Crystal record: Hg6S5Se (C222)

Hg6S5Se was built from Zn6S5Se (C222; itself made from ZnS by substitution) by replacing Zn by Hg.

We optimised the atoms and lattice with plane-wave r2SCAN in our DFT code, keeping the symmetry. For comparison we relaxed it with PBEsol (our DFT code).

Computing times, on virtual CPUs of a shared AMD EPYC server
Method | k-points | One run
r2SCAN (our DFT code) | 5×5×5 | 2.5 min on 1 CPU
PBEsol (our DFT code) | 5×5×5 | 79 s on 1 CPU
LMBJ (VASP) | 5×5×5 | not given
HSE06 (VASP) | 3×3×3 | not given
One run is the wall time to compute the 12-atom cell from scratch, at fixed geometry with those k-points, plus any analysis of its bands, orbitals and charges, which differs between methods.

The formation energy's elemental references include the S8 molecule. For the thermal conductivity, force constants were fitted to randomly displaced supercells, with k-meshes of their own, for the phonons' Boltzmann equation with three-phonon, four-phonon and isotope scattering. The crystal is perfect, ordered and at its 0 K volume, and conduction and scattering by electrons are left out. With PBEsol, half of about 90 measured crystals came within a fifth and nine in ten within a factor of 1.7, not counting the softest and most anharmonic, for which no value is given. Heat that tunnels between modes is added, by Wigner's formula. Where a gap was too narrow for Born charges, long-range dipole forces are left out, which in tests changed a value by up to about 10%. Where vibrations are sensitive to thermal motion, as here, PBEsol has typically come out a sixth too low. A random alloy can conduct several times less than an ordered one, and tens of times less if its masses differ widely.

data_Hg6S5Se
_symmetry_space_group_name_H-M 'C222'
_symmetry_Int_Tables_number 21
_cell_length_a 5.972
_cell_length_b 17.9
_cell_length_c 5.972
_cell_angle_alpha 90
_cell_angle_beta 90
_cell_angle_gamma 90
loop_
_atom_site_label
_atom_site_fract_x
_atom_site_fract_y
_atom_site_fract_z
S1 0 0.5 0.5
S2 0 0.1691 0.5
S3 0 0.3329 0
Hg1 0.25 0.75 0.2444
Hg2 0.2548 0.0861 0.2589
Se1 0 0 0

Property | Method and value
Formation energy (eV/atom) | r2SCAN gives −0.231, PBEsol gives −0.200
Volume per atom (Å³) | r2SCAN gives 26.60, PBEsol gives 25.91
Mean lattice thermal conductivity at 300 K (W/(m K)) | PBEsol gives 1.0

It has no band gap in r2SCAN. LMBJ in the program VASP disagrees on the band gap, giving 0.57 eV. The hybrid HSE06 in the program VASP disagrees on the band gap, giving 0.27 eV.

At 0 K, r2SCAN finds no imaginary vibration at the zone centre.